La4Y2Si3Se3 (C2/m)

La4Y2Si3Se3 was built from Y2CSe (R-3m) by replacing 66.7% of the Y by La in an ordered pattern, then replacing C by Si.

We optimised the atoms and lattice with plane-wave r2SCAN, keeping the symmetry. For comparison we relaxed it with the hybrid HSE06, PBEsol and the machine-learned potential PET-OMat-S.

Computing times, on virtual CPUs of a shared AMD EPYC server
Method | k-points | One run
r2SCAN | 6×6×5 | 3 min on 1 CPU
PBEsol | 6×6×5 | 1.7 min on 1 CPU
r2SCAN+SOC | 6×6×5 | 2.3 min on 4 CPUs
HISS | 3×3×3 | 74 s on 2 CPUs
HSE06 | 6×6×5 | 84 s on 12 CPUs
PET-OMat-S | n/a | under 1 s on 1 CPU
One run is the wall time to compute the 12-atom cell from scratch, at fixed geometry with those k-points, plus any analysis of its bands, orbitals and charges, which differs between methods.

HSE06 tends to make a metal's bands too wide and its moments too large, so a GGA is often nearer to measurement. The density of states is a broadened average over interpolated bands, and can be 20% or more from the value at the Fermi level itself.

data_La4Y2Si3Se3
_symmetry_space_group_name_H-M 'C2/m'
_symmetry_Int_Tables_number 12
_cell_length_a 7.453
_cell_length_b 12.876
_cell_length_c 7.516
_cell_angle_alpha 90
_cell_angle_beta 109.57
_cell_angle_gamma 90
loop_
_atom_site_label
_atom_site_fract_x
_atom_site_fract_y
_atom_site_fract_z
Si1 0 0.3391 0
Si2 0 0 0
Se1 0 0.1564 0.5
Se2 0 0.5 0.5
La1 0.247 0.1677 0.24
Y1 0.7463 0 0.2309

Property | Method and value
Formation energy (eV/atom) | r2SCAN gives −1.523, HSE06 gives −1.501, PBEsol gives −1.325, PET-OMat-S gives −1.321
Volume per atom (Å³) | r2SCAN gives 28.32, HSE06 gives 28.06, PBEsol gives 26.87, PET-OMat-S gives 28.04
Bulk modulus (GPa) | PET-OMat-S gives 59
Density of states within 0.4 eV of E_F (states/eV per atom) | r2SCAN gives 0.35, HSE06 gives 0.24, PBEsol gives 0.42

It has no band gap in r2SCAN, and the states at the Fermi level are mainly Si p and La d. It has none in HSE06 either.

At 0 K, PET-OMat-S finds no imaginary vibration at the zone centre.